Orthorhombic Hf2TiRu3Fe3Ge3 from first principles

This crystal was built from TiRuFeGe (F-43m) by replacing 66.7% of the Ti by Hf in an ordered pattern.

r2SCAN: meta-GGA DFT (our DFT code), gave the structure
HSE06: hybrid DFT (our DFT code), relaxed for itself
PBEsol: plane-wave DFT (our DFT code), relaxed for itself

Computing times, on virtual CPUs of a shared AMD EPYC server
Method | k-points | One run
r2SCAN (our DFT code) | 7×7×7 | 3.6 min on 1 CPU
PBEsol (our DFT code) | 7×7×7 | 2.2 min on 1 CPU
HSE06 (our DFT code) | 4×4×4 | 2.1 min on 2 CPUs
One run is the wall time to compute the 12-atom cell from scratch, at fixed geometry with those k-points, plus any analysis of its bands, orbitals and charges, which differs between methods. Semilocal runs correct the energies, forces and stresses of HSE06 (our DFT code) for a coarse k-mesh, and a single run's time leaves them out.

The properties listed below are for a state with no moment on Fe. The HSE06 k-mesh is coarse, which can put its gap about 0.05 eV off.

Band gap (eV): r2SCAN gives 0.33, HSE06 gives 1.32, PBEsol gives 0.02
Formation energy (eV/atom): r2SCAN gives −0.416, HSE06 gives −0.431, PBEsol gives −0.535
Volume per atom (Å³): r2SCAN gives 13.73, HSE06 gives 13.67, PBEsol gives 13.54
Bulk modulus (GPa): PBEsol gives 228

In r2SCAN the conduction edge is mainly Fe d and Ru d. VdW-DF2 in the program VASP disagrees on the volume per atom, giving 15.02 Å³.

At 0 K, r2SCAN finds no imaginary vibration at the zone centre, though the machine-learned potential SevenNet-0 finds it unstable against strain. Its r2SCAN energy of mixing from TiRuFeGe and HfRuFeGe in the F-43m structure is +6 meV/atom.

data_Hf2TiRu3Fe3Ge3
_symmetry_space_group_name_H-M 'Imm2'
_symmetry_Int_Tables_number 44
_cell_length_a 4.264
_cell_length_b 12.797
_cell_length_c 6.038
_cell_angle_alpha 90
_cell_angle_beta 90
_cell_angle_gamma 90
loop_
_atom_site_label
_atom_site_fract_x
_atom_site_fract_y
_atom_site_fract_z
Hf1 0 0.166 0
Ti1 0.5 0 0.4999
Fe1 0 0.3363 0.7544
Fe2 0 0 0.7417
Ge1 0 0.1659 0.4992
Ge2 0.5 0 0.0022
Ru1 0 0.3366 0.2449
Ru2 0 0 0.2592